Relaxed structures from a DFT study of interstitial Mo in LiNbO3 (R3c)

They can include metastable forms and reference structures, such as a clean host or a free molecule. Learned potentials proposed many of the starting structures, and made any amorphous part.

A periodic cell (Li16MoNb16O48, charge +4), relaxed in r2SCAN:
81
Lattice="-5.1376 -8.8986 0 -10.2753 0 0 -5.1376 -2.9662 -9.2559" pbc="T T T"
Nb -17.905 -10.364 -8.589
Nb -12.892 -10.327 -8.585
Nb -15.436 -6.006 -8.588
Nb -10.272 -5.93 -8.441
O -14.546 -10.565 -7.664
O -9.391 -10.461 -7.737
O -17.282 -8.819 -7.664
O -14.411 -7.32 -7.663
O -14.637 -4.434 -7.736
O -6.793 -2.906 -7.733
O -12.168 -8.888 -7.625
O -9.262 -7.294 -7.617
O -11.963 -6.137 -7.621
O -6.771 -6.096 -7.629
O -9.605 -4.373 -7.615
O -11.888 -2.817 -7.627
Li -10.288 -8.834 -6.972
Li -12.778 -4.469 -6.974
Li -7.754 -4.495 -6.966
Li -15.413 -8.902 -6.9
Nb -5.131 -2.963 -6.716
Nb -7.675 -7.487 -6.246
Nb -12.923 -7.409 -6.243
Nb -10.234 -2.903 -6.24
O -8.375 -5.868 -5.352
O -11.281 -4.323 -5.353
O -10.955 -10.369 -5.307
O -16.09 -10.31 -5.339
O -13.859 -8.777 -5.339
O -8.7 -8.783 -5.317
O -16.305 -7.612 -5.332
O -11.175 -7.609 -5.347
O -13.538 -5.881 -5.31
O -6.093 -4.304 -5.305
O -13.782 -3.13 -5.311
O -8.599 -3.14 -5.312
Li -10.277 -5.932 -4.756
Li -17.911 -10.33 -4.625
Li -12.927 -10.345 -4.623
Li -15.407 -6.023 -4.62
Mo -5.143 -2.969 -4.229
Nb -10.331 -8.727 -3.962
Nb -7.829 -4.585 -3.961
Nb -12.669 -4.483 -3.966
Nb -15.413 -8.899 -3.895
O -6.838 -9.128 -3.051
O -4.309 -4.433 -3.132
O -6.826 -2.953 -3.13
O -4.286 -1.514 -3.131
O -11.927 -9.084 -3.022
O -14.761 -7.317 -3.048
O -9.553 -7.326 -3.011
O -11.846 -5.862 -3.011
O -6.731 -5.788 -3.014
O -9.438 -4.612 -3.016
O -12.177 -2.936 -3.016
O -9.237 -1.358 -3.045
Li -7.675 -7.461 -2.319
Li -12.9 -7.419 -2.319
Li -10.258 -2.918 -2.314
Li -5.148 -2.968 -1.792
Nb -10.275 -5.934 -1.577
Nb -5.156 -5.938 -1.581
Nb -7.704 -1.467 -1.582
Nb -2.563 -1.493 -1.584
O -8.41 -8.832 -0.783
O -13.722 -6.105 -0.783
O -8.7 -2.867 -0.786
O -13.513 -8.843 -0.72
O -11.245 -7.318 -0.705
O -6.14 -7.284 -0.723
O -8.596 -6.085 -0.7
O -10.987 -4.405 -0.704
O -5.789 -4.395 -0.67
O -3.583 -2.819 -0.676
O -11.181 -1.684 -0.726
O -6.05 -1.692 -0.669
Li -15.417 -8.904 -0.343
Li -7.669 -4.4 -0.015
Li -2.63 -4.441 -0.02
Li -5.115 -0.056 -0.013

A periodic cell (Li16MoNb16O48, charge +4, atomic moments summing to 1.9 μB), relaxed in r2SCAN:
81
Lattice="-5.1376 -8.8986 0 -10.2753 0 0 -5.1376 -2.9662 -9.2559" pbc="T T T"
Nb -17.858 -10.359 -8.63
Nb -12.895 -10.31 -8.606
Nb -15.452 -6.028 -8.604
Nb -10.271 -5.926 -8.414
O -9.392 -10.439 -7.764
O -14.538 -10.566 -7.67
O -17.285 -8.82 -7.673
O -14.416 -7.314 -7.661
O -14.641 -4.419 -7.748
O -6.761 -2.895 -7.733
O -12.175 -8.884 -7.631
O -9.267 -7.298 -7.6
O -11.964 -6.135 -7.597
O -6.775 -6.101 -7.631
O -9.587 -4.373 -7.599
O -11.879 -2.811 -7.635
Li -10.296 -8.831 -6.96
Li -12.78 -4.464 -6.975
Li -7.732 -4.487 -6.955
Li -15.417 -8.899 -6.896
Nb -5.085 -2.926 -6.788
Nb -7.684 -7.485 -6.235
Nb -12.924 -7.417 -6.231
Nb -10.225 -2.894 -6.24
O -11.276 -4.324 -5.367
O -13.806 -3.146 -5.352
O -10.941 -10.425 -5.32
O -16.097 -10.311 -5.341
O -13.863 -8.788 -5.338
O -8.696 -8.796 -5.318
O -16.304 -7.61 -5.335
O -11.181 -7.635 -5.343
O -13.552 -5.894 -5.297
O -8.364 -5.872 -5.348
O -6.093 -4.255 -5.329
O -8.6 -3.126 -5.303
Li -10.269 -5.945 -4.762
Li -17.938 -10.361 -4.648
Li -12.908 -10.344 -4.62
Li -15.423 -6.012 -4.635
Mo -5.16 -3.013 -4.127
Nb -10.327 -8.775 -3.965
Nb -7.802 -4.559 -3.961
Nb -12.672 -4.467 -3.999
Nb -15.422 -8.895 -3.894
O -4.295 -4.438 -3.067
O -4.283 -1.517 -3.076
O -11.926 -9.092 -3.026
O -6.842 -9.128 -3.046
O -14.769 -7.318 -3.04
O -9.56 -7.35 -3.018
O -11.848 -5.847 -3.027
O -6.713 -5.775 -3.022
O -9.428 -4.618 -3.027
O -12.186 -2.936 -3.027
O -6.904 -2.934 -3.046
O -9.258 -1.344 -3.024
Li -7.672 -7.458 -2.337
Li -12.899 -7.422 -2.344
Li -10.263 -2.92 -2.328
Li -5.163 -2.954 -1.723
Nb -10.267 -5.926 -1.624
Nb -5.145 -5.929 -1.57
Nb -7.704 -1.483 -1.581
Nb -2.577 -1.497 -1.585
O -8.405 -8.832 -0.776
O -13.71 -6.096 -0.786
O -8.713 -2.866 -0.771
O -13.504 -8.826 -0.733
O -11.229 -7.316 -0.722
O -6.142 -7.284 -0.726
O -8.598 -6.082 -0.709
O -10.985 -4.412 -0.711
O -3.586 -2.817 -0.652
O -11.19 -1.692 -0.726
O -5.789 -4.399 -0.644
O -6.064 -1.69 -0.632
Li -15.413 -8.909 -0.45
Li -7.673 -4.392 -0.006
Li -2.633 -4.44 -0.013
Li -5.105 -0.061 -0.013

A periodic cell (Li16MoNb16O48, charge +2, atomic moments summing to 1.8 μB), relaxed in r2SCAN:
81
Lattice="-5.1376 -8.8986 0 -10.2753 0 0 -5.1376 -2.9662 -9.2559" pbc="T T T"
Li -7.722 -7.416 -9.251
Nb -17.885 -10.374 -8.595
Nb -12.881 -10.333 -8.585
Nb -15.425 -6.014 -8.587
Nb -10.261 -5.94 -8.43
O -14.532 -10.573 -7.671
O -9.363 -10.491 -7.743
O -17.272 -8.834 -7.664
O -14.406 -7.329 -7.667
O -6.787 -6.134 -7.653
O -14.647 -4.451 -7.74
O -6.782 -2.9 -7.739
O -12.166 -8.866 -7.646
O -9.275 -7.322 -7.609
O -11.958 -6.119 -7.615
O -9.566 -4.398 -7.602
O -11.845 -2.836 -7.646
Li -10.276 -8.881 -6.953
Li -12.797 -4.456 -6.956
Li -7.706 -4.5 -6.967
Li -15.404 -8.907 -6.898
Nb -5.126 -2.968 -6.656
Nb -7.687 -7.475 -6.227
Nb -12.881 -7.413 -6.226
Nb -10.23 -2.94 -6.224
O -10.999 -10.332 -5.371
O -8.382 -5.9 -5.351
O -6.098 -4.394 -5.372
O -13.716 -3.119 -5.366
O -16.071 -10.324 -5.336
O -13.849 -8.775 -5.335
O -8.687 -8.819 -5.331
O -16.303 -7.623 -5.325
O -11.174 -7.595 -5.34
O -13.546 -5.879 -5.331
O -11.252 -4.33 -5.347
O -8.575 -3.132 -5.319
Li -10.259 -5.932 -4.672
Li -17.906 -10.359 -4.647
Li -12.902 -10.342 -4.636
Li -15.398 -6.022 -4.636
Mo -5.141 -2.983 -4.184
Nb -10.326 -8.853 -3.977
Nb -7.7 -4.541 -3.985
Nb -12.758 -4.435 -3.977
Nb -15.404 -8.907 -3.889
O -11.94 -9.096 -3.03
O -6.822 -9.113 -3.035
O -9.587 -7.385 -3.029
O -14.733 -7.348 -3.029
O -11.855 -5.816 -3.033
O -6.716 -5.818 -3.014
O -9.371 -4.652 -3.047
O -4.305 -4.543 -3.048
O -12.159 -2.929 -3.024
O -6.893 -2.919 -3.027
O -4.207 -1.484 -3.04
O -9.256 -1.372 -3.028
Li -7.695 -7.452 -2.318
Li -12.846 -7.42 -2.323
Li -10.242 -2.963 -2.332
Li -5.141 -2.967 -1.77
Nb -10.26 -5.929 -1.659
Nb -5.126 -5.933 -1.579
Nb -7.693 -1.497 -1.583
Nb -2.572 -1.495 -1.585
O -8.409 -8.844 -0.764
O -13.712 -6.101 -0.755
O -8.688 -2.886 -0.768
O -13.502 -8.849 -0.729
O -11.254 -7.303 -0.736
O -6.134 -7.293 -0.73
O -8.595 -6.118 -0.724
O -10.956 -4.411 -0.729
O -5.792 -4.402 -0.653
O -3.57 -2.837 -0.655
O -11.174 -1.694 -0.73
O -6.038 -1.685 -0.644
Li -15.405 -8.913 -0.296
Li -7.678 -4.437 -0.003
Li -5.117 -0.026 -0.015

A periodic cell (Li16MoNb16O48), relaxed in r2SCAN:
81
Lattice="-5.1376 -8.8986 0 -10.2753 0 0 -5.1376 -2.9662 -9.2559" pbc="T T T"
Nb -17.836 -10.357 -8.629
Nb -12.94 -10.265 -8.631
Nb -15.453 -6.058 -8.617
Nb -10.276 -5.934 -8.426
O -9.378 -10.498 -7.785
O -14.663 -4.441 -7.768
O -6.801 -2.881 -7.753
O -14.542 -10.564 -7.656
O -17.288 -8.826 -7.651
O -14.419 -7.317 -7.652
O -6.817 -6.149 -7.665
O -12.189 -8.829 -7.646
O -9.31 -7.321 -7.588
O -11.969 -6.085 -7.598
O -9.563 -4.401 -7.589
O -11.827 -2.831 -7.648
Li -10.293 -8.901 -6.966
Li -7.708 -4.494 -6.972
Li -12.821 -4.428 -6.972
Li -15.415 -8.903 -6.881
Nb -5.152 -2.961 -6.713
Nb -12.865 -7.389 -6.199
Nb -7.717 -7.449 -6.202
Nb -10.245 -2.962 -6.2
O -11.087 -10.339 -5.437
O -8.367 -5.887 -5.356
O -6.001 -4.475 -5.447
O -13.704 -2.993 -5.441
O -16.058 -10.32 -5.321
O -8.711 -8.829 -5.334
O -13.861 -8.75 -5.32
O -16.322 -7.636 -5.314
O -11.194 -7.586 -5.335
O -13.571 -5.84 -5.332
O -11.265 -4.306 -5.345
O -8.552 -3.136 -5.324
Li -10.268 -5.922 -4.695
Li -17.893 -10.322 -4.64
Li -12.935 -10.328 -4.639
Li -15.402 -6.056 -4.625
Mo -5.14 -2.988 -4.198
Nb -10.357 -9.027 -4.01
Nb -7.512 -4.452 -4.034
Nb -12.939 -4.293 -4.027
Nb -15.415 -8.901 -3.87
O -11.979 -9.079 -3.038
O -6.832 -9.092 -3.021
O -9.629 -7.416 -3.027
O -14.731 -7.349 -3.012
O -6.707 -5.837 -3.021
O -11.887 -5.748 -3.024
O -9.304 -4.633 -3.019
O -4.402 -4.555 -2.975
O -12.16 -2.892 -3.029
O -6.865 -2.828 -2.969
O -4.164 -1.528 -2.984
O -9.274 -1.374 -3.015
Li -12.836 -7.378 -2.326
Li -7.749 -7.422 -2.334
Li -10.247 -2.993 -2.338
Nb -10.283 -5.907 -1.887
Li -5.159 -2.968 -1.77
Nb -5.15 -5.926 -1.559
Nb -7.697 -1.486 -1.568
Nb -2.58 -1.494 -1.563
O -8.436 -8.859 -0.744
O -13.516 -8.826 -0.736
O -11.283 -7.271 -0.73
O -6.152 -7.305 -0.724
O -13.733 -6.072 -0.742
O -8.614 -6.139 -0.728
O -10.933 -4.386 -0.735
O -8.673 -2.874 -0.746
O -11.166 -1.674 -0.728
O -5.83 -4.395 -0.62
O -3.568 -2.85 -0.628
O -6.035 -1.66 -0.618
Li -15.406 -8.895 -0.255
Li -10.275 -8.877 -0.007
Li -12.828 -4.458 -0.005
Li -7.724 -4.45 -0.01

A periodic cell (Li16MoNb16O48, charge +6), relaxed in r2SCAN:
81
Lattice="-5.1376 -8.8986 0 -10.2753 0 0 -5.1376 -2.9662 -9.2559" pbc="T T T"
Nb -17.959 -10.364 -8.843
Nb -12.934 -10.296 -8.497
Nb -10.318 -6.052 -8.5
Nb -15.292 -5.907 -8.501
O -9.289 -10.657 -7.634
O -17.408 -8.894 -7.634
O -12.135 -8.821 -7.591
O -14.415 -7.328 -7.584
O -11.981 -6.103 -7.581
O -6.783 -6.126 -7.611
O -9.602 -4.42 -7.615
O -6.731 -2.814 -7.608
O -11.827 -2.742 -7.636
O -14.516 -10.489 -7.505
O -9.348 -7.326 -7.509
O -14.676 -4.444 -7.504
Li -10.252 -8.993 -7.09
Li -15.494 -8.87 -7.062
Li -12.784 -4.394 -7.076
Li -7.7 -4.451 -6.892
Li -17.979 -10.407 -6.502
Nb -12.845 -7.425 -6.261
Nb -7.601 -7.3 -6.324
Nb -10.242 -3.131 -6.334
Nb -5.291 -2.915 -6.333
O -10.891 -10.296 -5.302
O -13.817 -8.808 -5.289
O -16.323 -7.678 -5.301
O -11.162 -7.56 -5.28
O -13.563 -5.887 -5.285
O -8.369 -5.912 -5.305
O -11.329 -4.275 -5.29
O -6.131 -4.298 -5.32
O -8.638 -3.164 -5.306
O -16.396 -10.381 -5.202
O -8.508 -9.011 -5.197
O -13.643 -2.868 -5.195
Li -10.226 -5.87 -4.628
Li -5.221 -5.923 -4.644
Li -7.687 -1.551 -4.624
Mo -2.569 -1.491 -4.181
Nb -15.229 -8.843 -3.919
Nb -10.412 -8.759 -3.918
Nb -12.903 -4.647 -3.917
Nb -7.693 -4.434 -3.916
O -6.818 -9.161 -2.966
O -11.967 -9.085 -2.98
O -9.552 -7.382 -3
O -14.716 -7.34 -2.984
O -11.856 -5.832 -2.969
O -6.694 -5.807 -3.009
O -9.388 -4.663 -3.017
O -4.252 -4.568 -3.001
O -12.225 -2.861 -2.961
O -7.04 -2.897 -3.002
O -9.316 -1.384 -3.006
O -4.071 -1.328 -2.958
Li -12.844 -7.428 -2.36
Li -7.702 -7.402 -2.307
Li -10.26 -2.983 -2.317
Li -5.159 -2.967 -2.295
Nb -10.226 -5.858 -1.595
Nb -5.225 -5.929 -1.594
Nb -7.683 -1.548 -1.578
Nb -2.567 -1.479 -1.257
O -13.558 -8.864 -0.755
O -11.236 -7.319 -0.766
O -13.75 -6.083 -0.751
O -6.153 -7.27 -0.669
O -10.935 -4.391 -0.666
O -5.834 -4.377 -0.654
O -8.705 -2.878 -0.656
O -6.046 -1.696 -0.661
O -8.448 -8.828 -0.57
O -8.586 -6.105 -0.647
O -3.533 -2.896 -0.558
O -11.131 -1.614 -0.565
Li -5.122 -8.815 -0.017
Li -12.79 -4.492 -0.018
Li -7.706 -4.454 -0.04
Li -5.211 -0.035 -0.022

A periodic cell (Li16MoNb16O48, charge +1, atomic moments summing to 0.9 μB), relaxed in r2SCAN:
81
Lattice="-5.1376 -8.8986 0 -10.2753 0 0 -5.1376 -2.9662 -9.2559" pbc="T T T"
Nb -17.831 -10.361 -8.625
Nb -12.935 -10.29 -8.623
Nb -15.44 -6.011 -8.589
Nb -10.276 -5.932 -8.429
O -9.364 -10.478 -7.768
O -14.652 -4.425 -7.767
O -14.543 -10.572 -7.659
O -17.283 -8.82 -7.66
O -14.426 -7.316 -7.658
O -6.807 -6.125 -7.664
O -6.791 -2.869 -7.74
O -12.19 -8.845 -7.642
O -9.295 -7.315 -7.601
O -11.969 -6.1 -7.6
O -9.567 -4.398 -7.598
O -11.833 -2.832 -7.645
Li -10.284 -8.887 -6.964
Li -7.709 -4.48 -6.971
Li -12.802 -4.437 -6.981
Li -15.421 -8.912 -6.885
Nb -5.135 -2.933 -6.702
Nb -7.708 -7.45 -6.216
Nb -12.881 -7.412 -6.221
Nb -10.232 -2.96 -6.198
O -11.008 -10.36 -5.354
O -8.378 -5.894 -5.351
O -6.041 -4.446 -5.45
O -13.707 -3.042 -5.419
O -16.066 -10.323 -5.328
O -13.853 -8.764 -5.324
O -8.708 -8.809 -5.333
O -16.312 -7.635 -5.327
O -11.186 -7.596 -5.335
O -13.573 -5.867 -5.336
O -11.256 -4.321 -5.343
O -8.558 -3.139 -5.317
Li -17.912 -10.333 -4.667
Li -10.265 -5.902 -4.698
Li -12.904 -10.341 -4.634
Li -15.408 -6.065 -4.627
Mo -5.141 -3.06 -4.189
Nb -10.331 -8.863 -3.96
Nb -7.552 -4.497 -4.011
Nb -12.898 -4.353 -4.033
Nb -15.422 -8.903 -3.881
O -4.246 -1.503 -3.051
O -11.955 -9.058 -3.025
O -6.846 -9.104 -3.039
O -14.739 -7.357 -3.014
O -9.59 -7.394 -3.036
O -6.704 -5.853 -3.015
O -11.862 -5.77 -3.03
O -9.309 -4.632 -2.999
O -4.373 -4.57 -2.964
O -12.19 -2.905 -3.037
O -6.879 -2.84 -3.003
O -9.271 -1.366 -3.02
Li -10.256 -2.965 -2.355
Li -12.846 -7.377 -2.32
Li -7.719 -7.428 -2.316
Nb -10.307 -5.836 -1.786
Li -5.182 -2.97 -1.77
Nb -7.702 -1.486 -1.582
Nb -2.585 -1.503 -1.589
Nb -5.14 -5.936 -1.549
O -8.435 -8.861 -0.762
O -8.697 -2.867 -0.752
O -13.508 -8.829 -0.735
O -11.26 -7.273 -0.734
O -6.157 -7.31 -0.724
O -13.721 -6.084 -0.745
O -8.628 -6.135 -0.725
O -10.97 -4.368 -0.731
O -3.589 -2.843 -0.657
O -11.193 -1.672 -0.728
O -5.827 -4.405 -0.624
O -6.049 -1.673 -0.627
Li -15.406 -8.896 -0.284
Li -10.272 -8.897 -0.01
Li -7.72 -4.443 -0.024
Li -2.583 -4.446 -0.001

A periodic cell (Li16MoNb16O48, charge +3, atomic moments summing to 0.9 μB), relaxed in r2SCAN:
81
Lattice="-5.1376 -8.8986 0 -10.2753 0 0 -5.1376 -2.9662 -9.2559" pbc="T T T"
Nb -17.913 -10.366 -8.593
Nb -12.88 -10.335 -8.578
Nb -15.437 -6.008 -8.589
Nb -10.269 -5.93 -8.437
O -14.544 -10.562 -7.668
O -9.384 -10.48 -7.744
O -17.288 -8.82 -7.67
O -14.413 -7.323 -7.667
O -14.629 -4.454 -7.731
O -6.776 -2.894 -7.734
O -12.167 -8.878 -7.633
O -9.278 -7.308 -7.617
O -11.962 -6.132 -7.619
O -6.785 -6.107 -7.642
O -9.591 -4.379 -7.611
O -11.873 -2.82 -7.641
Li -10.288 -8.866 -6.959
Li -12.779 -4.463 -6.968
Li -7.733 -4.489 -6.961
Li -15.417 -8.896 -6.909
Nb -5.109 -2.988 -6.671
Nb -7.69 -7.477 -6.239
Nb -12.906 -7.408 -6.234
Nb -10.241 -2.903 -6.242
O -8.4 -5.885 -5.357
O -11.277 -4.324 -5.362
O -6.143 -4.338 -5.351
O -10.952 -10.359 -5.334
O -16.091 -10.307 -5.339
O -13.859 -8.777 -5.34
O -8.7 -8.791 -5.324
O -16.311 -7.608 -5.334
O -11.182 -7.611 -5.337
O -13.545 -5.878 -5.32
O -13.746 -3.098 -5.331
O -8.605 -3.124 -5.314
Li -10.281 -5.94 -4.731
Li -17.927 -10.342 -4.631
Li -12.925 -10.338 -4.617
Li -15.415 -6.004 -4.642
Mo -5.17 -2.973 -4.205
Nb -10.323 -8.785 -3.952
Nb -7.79 -4.562 -3.979
Nb -12.696 -4.455 -3.982
Nb -15.413 -8.889 -3.897
O -14.751 -7.312 -3.05
O -4.307 -4.436 -3.104
O -6.897 -2.939 -3.073
O -4.232 -1.484 -3.083
O -11.935 -9.091 -3.025
O -6.829 -9.111 -3.043
O -9.569 -7.35 -3.014
O -11.86 -5.838 -3.024
O -6.724 -5.793 -3.024
O -9.42 -4.63 -3.035
O -12.158 -2.936 -3.014
O -9.255 -1.351 -3.035
Li -12.886 -7.416 -2.322
Li -7.684 -7.448 -2.319
Li -10.252 -2.936 -2.317
Li -5.144 -2.95 -1.782
Nb -10.269 -5.933 -1.605
Nb -5.148 -5.927 -1.588
Nb -7.705 -1.484 -1.585
Nb -2.573 -1.49 -1.593
O -8.403 -8.831 -0.771
O -13.722 -6.093 -0.78
O -8.701 -2.876 -0.777
O -13.514 -8.838 -0.733
O -11.252 -7.307 -0.719
O -6.134 -7.274 -0.727
O -8.597 -6.096 -0.709
O -10.977 -4.406 -0.715
O -5.794 -4.389 -0.671
O -3.579 -2.82 -0.665
O -11.181 -1.687 -0.729
O -6.052 -1.684 -0.657
Li -15.417 -8.903 -0.323
Li -7.678 -4.415 -0.01
Li -2.613 -4.441 -0.016
Li -5.12 -0.038 -0.014

A periodic cell (Li16MoNb16O48, charge +3, atomic moments summing to 2.8 μB), relaxed in r2SCAN:
81
Lattice="-5.1376 -8.8986 0 -10.2753 0 0 -5.1376 -2.9662 -9.2559" pbc="T T T"
Nb -17.868 -10.363 -8.621
Nb -12.903 -10.3 -8.612
Nb -15.452 -6.031 -8.612
Nb -10.272 -5.931 -8.411
O -9.396 -10.476 -7.767
O -14.646 -4.426 -7.755
O -6.778 -2.9 -7.757
O -14.538 -10.568 -7.672
O -17.287 -8.826 -7.671
O -14.416 -7.313 -7.666
O -12.177 -8.869 -7.637
O -9.276 -7.309 -7.596
O -11.968 -6.122 -7.601
O -6.786 -6.115 -7.644
O -9.587 -4.381 -7.593
O -11.869 -2.819 -7.642
Li -10.294 -8.861 -6.955
Li -12.79 -4.458 -6.961
Li -7.727 -4.488 -6.954
Li -15.412 -8.899 -6.9
Nb -5.126 -2.959 -6.761
Nb -7.686 -7.477 -6.228
Nb -12.909 -7.407 -6.224
Nb -10.239 -2.913 -6.227
O -10.962 -10.385 -5.367
O -8.369 -5.876 -5.353
O -11.286 -4.31 -5.353
O -6.081 -4.302 -5.365
O -13.796 -3.113 -5.362
O -16.091 -10.31 -5.34
O -13.857 -8.779 -5.339
O -8.69 -8.804 -5.323
O -16.305 -7.61 -5.332
O -11.184 -7.611 -5.342
O -13.558 -5.88 -5.315
O -8.594 -3.123 -5.313
Li -10.274 -5.93 -4.725
Li -17.929 -10.355 -4.642
Li -12.904 -10.345 -4.632
Li -15.419 -6.001 -4.638
Mo -5.148 -2.969 -4.115
Nb -10.33 -8.824 -3.977
Nb -7.74 -4.538 -3.982
Nb -12.75 -4.439 -3.982
Nb -15.414 -8.898 -3.893
O -11.935 -9.097 -3.035
O -6.827 -9.114 -3.033
O -9.583 -7.363 -3.03
O -14.754 -7.337 -3.03
O -11.861 -5.817 -3.03
O -6.72 -5.791 -3.025
O -9.393 -4.627 -3.043
O -4.304 -4.521 -3.027
O -12.184 -2.925 -3.026
O -6.905 -2.918 -3.023
O -4.221 -1.468 -3.024
O -9.258 -1.356 -3.028
Li -7.688 -7.45 -2.336
Li -12.879 -7.419 -2.339
Li -10.26 -2.938 -2.337
Nb -10.269 -5.928 -1.668
Li -5.141 -2.963 -1.718
Nb -5.133 -5.917 -1.583
Nb -7.701 -1.494 -1.581
Nb -2.586 -1.484 -1.582
O -8.415 -8.826 -0.769
O -13.714 -6.101 -0.768
O -8.705 -2.877 -0.77
O -13.503 -8.833 -0.736
O -11.244 -7.304 -0.731
O -6.153 -7.276 -0.735
O -8.608 -6.087 -0.72
O -10.977 -4.41 -0.726
O -11.178 -1.689 -0.732
O -5.792 -4.398 -0.636
O -3.576 -2.819 -0.637
O -6.055 -1.687 -0.632
Li -15.416 -8.897 -0.418
Li -7.678 -4.406 -0.001
Li -2.617 -4.445 -0.009
Li -5.116 -0.043 -0.009

A periodic cell (Li16MoNb16O48, charge +5, atomic moments summing to 0.9 μB), relaxed in r2SCAN:
81
Lattice="-5.1376 -8.8986 0 -10.2753 0 0 -5.1376 -2.9662 -9.2559" pbc="T T T"
Nb -17.863 -10.363 -8.621
Nb -12.912 -10.293 -8.611
Nb -15.458 -6.04 -8.615
Nb -10.273 -5.928 -8.419
O -14.543 -10.566 -7.663
O -9.397 -10.453 -7.725
O -17.282 -8.819 -7.666
O -14.415 -7.316 -7.66
O -14.629 -4.428 -7.728
O -6.79 -2.91 -7.717
O -12.176 -8.894 -7.619
O -9.262 -7.294 -7.592
O -11.962 -6.137 -7.596
O -6.761 -6.094 -7.617
O -9.602 -4.373 -7.592
O -11.892 -2.806 -7.618
Li -10.307 -8.824 -6.994
Li -12.763 -4.46 -6.997
Li -7.75 -4.509 -6.984
Li -15.413 -8.901 -6.89
Nb -5.125 -2.963 -6.817
Nb -7.671 -7.511 -6.243
Nb -12.947 -7.401 -6.239
Nb -10.215 -2.885 -6.238
O -8.364 -5.867 -5.352
O -11.29 -4.314 -5.357
O -10.916 -10.424 -5.295
O -16.096 -10.308 -5.337
O -13.86 -8.785 -5.338
O -8.686 -8.792 -5.292
O -16.301 -7.61 -5.33
O -11.178 -7.623 -5.349
O -13.55 -5.89 -5.282
O -6.07 -4.242 -5.293
O -13.845 -3.139 -5.301
O -8.601 -3.126 -5.284
Li -10.281 -5.935 -4.816
Li -17.913 -10.35 -4.634
Li -12.909 -10.335 -4.635
Li -15.427 -6.015 -4.634
Mo -5.147 -2.97 -4.143
Nb -10.337 -8.724 -3.974
Nb -7.834 -4.593 -3.974
Nb -12.662 -4.48 -3.978
Nb -15.413 -8.898 -3.895
O -4.314 -4.406 -3.099
O -6.802 -2.964 -3.092
O -4.305 -1.53 -3.1
O -11.921 -9.102 -3.025
O -6.828 -9.138 -3.033
O -14.774 -7.324 -3.028
O -9.551 -7.328 -3.013
O -11.848 -5.859 -3.011
O -6.719 -5.774 -3.017
O -9.436 -4.605 -3.014
O -12.195 -2.933 -3.019
O -9.236 -1.344 -3.023
Li -7.673 -7.476 -2.347
Li -12.912 -7.414 -2.349
Li -10.248 -2.91 -2.339
Li -5.147 -2.968 -1.728
Nb -10.275 -5.933 -1.611
Nb -5.16 -5.931 -1.573
Nb -7.697 -1.469 -1.573
Nb -2.567 -1.499 -1.573
O -8.404 -8.831 -0.776
O -13.725 -6.113 -0.777
O -8.702 -2.863 -0.777
O -13.506 -8.839 -0.706
O -11.23 -7.319 -0.707
O -6.145 -7.283 -0.71
O -8.601 -6.073 -0.701
O -10.995 -4.412 -0.706
O -11.179 -1.687 -0.713
Li -15.415 -8.905 -0.578
O -5.785 -4.402 -0.642
O -3.58 -2.816 -0.65
O -6.055 -1.693 -0.641
Li -2.651 -4.452 -0.035
Li -7.668 -4.381 -0.024
Li -5.098 -0.067 -0.024

A periodic cell (Li16MoNb16O48, charge +6), relaxed in r2SCAN:
81
Lattice="-5.1376 -8.8986 0 -10.2753 0 0 -5.1376 -2.9662 -9.2559" pbc="T T T"
Li -7.657 -7.398 -9.11
Li -10.247 -2.924 -8.832
Nb -17.94 -10.381 -8.517
Nb -15.333 -5.939 -8.537
Nb -10.209 -5.874 -8.528
Nb -12.79 -10.376 -8.408
O -9.324 -10.575 -7.667
O -17.25 -8.83 -7.682
O -12.067 -8.832 -7.66
O -14.343 -7.291 -7.662
O -9.216 -7.229 -7.668
O -11.914 -6.078 -7.667
O -6.731 -6.105 -7.663
O -14.634 -4.381 -7.664
O -6.669 -2.889 -7.682
O -14.473 -10.533 -7.593
O -9.564 -4.348 -7.617
O -11.779 -2.819 -7.584
Li -10.145 -8.87 -7.167
Li -15.384 -8.839 -7.032
Li -7.694 -4.488 -7.027
Li -12.766 -4.424 -7.005
Nb -12.718 -7.314 -6.302
Nb -5.059 -3.11 -6.301
Nb -7.627 -7.381 -6.25
Nb -10.323 -2.914 -6.163
O -10.995 -10.394 -5.416
O -8.645 -8.781 -5.4
O -13.715 -8.756 -5.349
O -16.237 -7.603 -5.348
O -11.091 -7.551 -5.33
O -13.457 -5.859 -5.331
O -8.311 -5.856 -5.347
O -6.061 -4.354 -5.298
O -11.217 -4.325 -5.286
O -13.704 -3.156 -5.32
O -8.558 -3.08 -5.313
O -16.076 -10.311 -5.221
Li -17.959 -10.377 -4.691
Li -15.345 -5.944 -4.692
Li -10.19 -5.91 -4.712
Li -7.673 -1.473 -4.597
Nb -10.289 -9.102 -4.251
Nb -15.128 -8.824 -4.066
Nb -12.805 -4.448 -3.963
Nb -7.76 -4.281 -4.045
O -12.118 -2.869 -3.053
O -11.763 -9.065 -3.014
O -6.818 -8.83 -2.982
O -9.313 -7.421 -2.987
O -14.699 -7.319 -3.013
O -6.793 -5.958 -3.009
O -11.787 -5.819 -3.017
O -9.306 -4.68 -3.012
O -4.224 -4.632 -3.039
O -6.974 -2.919 -3.015
O -9.182 -1.296 -3.028
O -4.078 -1.271 -3.036
Li -12.772 -7.491 -2.352
Li -5.123 -2.932 -2.361
Mo -7.646 -7.377 -2.255
Li -10.16 -2.896 -2.348
Li -10.25 -8.965 -1.665
Nb -10.386 -5.843 -1.612
Nb -4.931 -5.814 -1.59
Nb -2.484 -1.642 -1.622
Nb -7.659 -1.475 -1.573
O -8.324 -8.766 -0.839
O -6.177 -7.26 -0.835
O -8.51 -6.199 -0.829
O -13.435 -8.8 -0.729
O -11.1 -7.367 -0.734
O -13.625 -6.073 -0.685
O -10.948 -4.376 -0.673
O -5.76 -4.376 -0.723
O -3.498 -2.856 -0.688
O -8.652 -2.839 -0.728
O -11.11 -1.645 -0.738
O -5.92 -1.569 -0.725
Li -15.349 -8.881 -0.097
Li -7.637 -4.446 -0.091
